Relaxed structures: GeSiCSn

Films of GeSiCSn with (100) faces were cut to different thicknesses. Each has the bulk's composition, and bare surfaces. Indices refer to the conventional cell of the ordered crystal (Pmm2). The in-plane lattice was held at the bulk's, and all atoms relaxed.

The (100) surface of GeSiCSn (Pmm2), 5.4 Å film, relaxed in r2SCAN:
12
Lattice="3.7607 0 0 0 10.672 0 0 0 16.5908" pbc="T T F"
Ge 0 5.404 5.964
Sn 1.88 1.08 6.397
Si 1.88 6.517 6.887
C 0 0.261 7.597
Ge 1.88 2.998 8.295
Si 0 4.5 8.295
C 1.88 7.78 8.295
Sn 0 8.859 8.295
C 0 0.261 8.994
Si 1.88 6.517 9.704
Sn 1.88 1.08 10.194
Ge 0 5.404 10.627

The (100) surface of GeSiCSn (Pmm2), 5.4 Å film, relaxed in PBEsol:
12
Lattice="3.7589 0 0 0 10.7033 0 0 0 16.5908" pbc="T T F"
Ge 0 5.402 5.96
Sn 1.879 1.066 6.403
Si 1.879 6.5 6.946
C 0 0.292 7.592
Ge 1.879 3.002 8.295
Si 0 4.538 8.295
C 1.879 7.839 8.295
Sn 0 8.912 8.295
C 0 0.292 8.999
Si 1.879 6.5 9.645
Sn 1.879 1.066 10.188
Ge 0 5.402 10.63

The (100) surface of GeSiCSn (Pmm2), 9.0 Å film, relaxed in r2SCAN:
20
Lattice="3.7607 0 0 0 10.672 0 0 0 20.1816" pbc="T T F"
Ge 0 5.759 5.938
Sn 1.88 0.722 6.455
C 0 10.384 6.562
Si 1.88 6.733 7.066
Ge 1.88 2.886 7.967
Si 0 4.36 7.973
Sn 0 9.191 8.321
C 1.88 7.94 8.474
Sn 1.88 1.116 10.091
Ge 0 5.475 10.091
Si 1.88 6.969 10.091
C 0 10.52 10.091
C 1.88 7.94 11.707
Sn 0 9.191 11.86
Ge 1.88 2.886 12.214
Si 0 4.36 12.209
Si 1.88 6.733 13.116
C 0 10.384 13.62
Sn 1.88 0.722 13.727
Ge 0 5.759 14.244

The (100) surface of GeSiCSn (Pmm2), 9.0 Å film, relaxed in PBEsol:
20
Lattice="3.7589 0 0 0 10.7033 0 0 0 20.1816" pbc="T T F"
Ge 0 5.762 5.9
Sn 1.879 0.73 6.53
C 0 10.413 6.559
Si 1.879 6.696 7.108
Ge 1.879 2.914 8.008
Si 0 4.435 7.97
Sn 0 9.205 8.314
C 1.879 7.967 8.467
Sn 1.879 1.074 10.091
Ge 0 5.532 10.091
Si 1.879 7.015 10.091
C 0 10.518 10.091
C 1.879 7.967 11.714
Sn 0 9.205 11.868
Ge 1.879 2.914 12.173
Si 0 4.435 12.212
Si 1.879 6.696 13.073
C 0 10.413 13.622
Sn 1.879 0.73 13.652
Ge 0 5.762 14.282

The (100) surface of GeSiCSn (Pmm2), 12.6 Å film, relaxed in r2SCAN:
28
Lattice="3.7607 0 0 0 10.672 0 0 0 23.7724" pbc="T T F"
Ge 0 5.881 5.885
Sn 1.88 0.679 6.447
C 0 10.336 6.596
Si 1.88 6.698 7.162
Ge 1.88 2.935 7.837
Si 0 4.475 7.904
Sn 0 9.102 8.332
C 1.88 7.888 8.597
Sn 1.88 1.038 9.851
C 0 10.488 10.034
Ge 0 5.517 10.079
Si 1.88 6.987 10.272
Ge 1.88 2.644 11.886
Si 0 4.02 11.886
C 1.88 8.019 11.886
Sn 0 9.321 11.886
Si 1.88 6.987 13.501
Ge 0 5.517 13.693
C 0 10.488 13.738
Sn 1.88 1.038 13.922
C 1.88 7.888 15.175
Sn 0 9.102 15.44
Ge 1.88 2.935 15.935
Si 0 4.475 15.869
Si 1.88 6.698 16.61
C 0 10.336 17.177
Sn 1.88 0.679 17.325
Ge 0 5.881 17.887

The (100) surface of GeSiCSn (Pmm2), 12.6 Å film, relaxed in PBEsol:
28
Lattice="3.7589 0 0 0 10.7033 0 0 0 23.7724" pbc="T T F"
Ge 0 5.932 5.857
Sn 1.879 0.666 6.514
C 0 10.338 6.591
Si 1.879 6.646 7.233
Ge 1.879 2.961 7.851
Si 0 4.556 7.891
Sn 0 9.112 8.341
C 1.879 7.911 8.616
Sn 1.879 1.021 9.833
C 0 10.51 10.033
Ge 0 5.546 10.09
Si 1.879 7.034 10.293
Ge 1.879 2.622 11.886
Si 0 4.023 11.886
C 1.879 8.071 11.886
Sn 0 9.366 11.886
Si 1.879 7.034 13.479
Ge 0 5.546 13.682
C 0 10.51 13.739
Sn 1.879 1.021 13.94
C 1.879 7.911 15.156
Sn 0 9.112 15.432
Ge 1.879 2.961 15.921
Si 0 4.556 15.882
Si 1.879 6.646 16.539
C 0 10.338 17.181
Sn 1.879 0.666 17.258
Ge 0 5.932 17.915

The (100) surface of GeSiCSn (Pmm2), 16.2 Å film, relaxed in r2SCAN:
36
Lattice="3.7607 0 0 0 10.672 0 0 0 27.3632" pbc="T T F"
Ge 0 5.957 5.866
Sn 1.88 0.646 6.422
C 0 10.296 6.583
Si 1.88 6.7 7.202
Ge 1.88 2.94 7.76
Si 0 4.51 7.852
Sn 0 9.088 8.341
C 1.88 7.89 8.646
Sn 1.88 1.024 9.773
Ge 0 5.532 10.036
C 0 10.476 10.044
Si 1.88 6.973 10.32
Ge 1.88 2.687 11.751
Si 0 4.065 11.833
Sn 0 9.259 11.877
C 1.88 7.979 11.974
Sn 1.88 0.998 13.682
Ge 0 5.546 13.682
Si 1.88 7.016 13.682
C 0 10.471 13.682
C 1.88 7.979 15.389
Si 0 4.065 15.53
Sn 0 9.259 15.486
Ge 1.88 2.687 15.612
Si 1.88 6.973 17.043
Ge 0 5.532 17.327
C 0 10.476 17.319
Sn 1.88 1.024 17.59
C 1.88 7.89 18.717
Sn 0 9.088 19.022
Si 0 4.51 19.511
Ge 1.88 2.94 19.603
Si 1.88 6.7 20.161
C 0 10.296 20.781
Sn 1.88 0.646 20.941
Ge 0 5.957 21.497

The (100) surface of GeSiCSn (Pmm2), 16.2 Å film, relaxed in PBEsol:
36
Lattice="3.7589 0 0 0 10.7033 0 0 0 27.3632" pbc="T T F"
Ge 0 6.027 5.854
Sn 1.879 0.623 6.494
C 0 10.288 6.582
Si 1.879 6.652 7.286
Ge 1.879 2.96 7.778
Si 0 4.589 7.846
Sn 0 9.095 8.358
C 1.879 7.913 8.683
Sn 1.879 0.994 9.763
Ge 0 5.567 10.047
C 0 10.492 10.057
Si 1.879 7.016 10.358
Ge 1.879 2.683 11.735
Si 0 4.073 11.831
Sn 0 9.296 11.889
C 1.879 8.02 11.997
Sn 1.879 1.005 13.682
Ge 0 5.563 13.682
Si 1.879 7.055 13.682
C 0 10.516 13.682
C 1.879 8.02 15.366
Si 0 4.073 15.532
Sn 0 9.296 15.474
Ge 1.879 2.683 15.628
Si 1.879 7.016 17.005
Ge 0 5.567 17.316
C 0 10.492 17.306
Sn 1.879 0.994 17.6
C 1.879 7.913 18.68
Sn 0 9.095 19.005
Si 0 4.589 19.517
Ge 1.879 2.96 19.585
Si 1.879 6.652 20.077
C 0 10.288 20.781
Sn 1.879 0.623 20.869
Ge 0 6.027 21.509
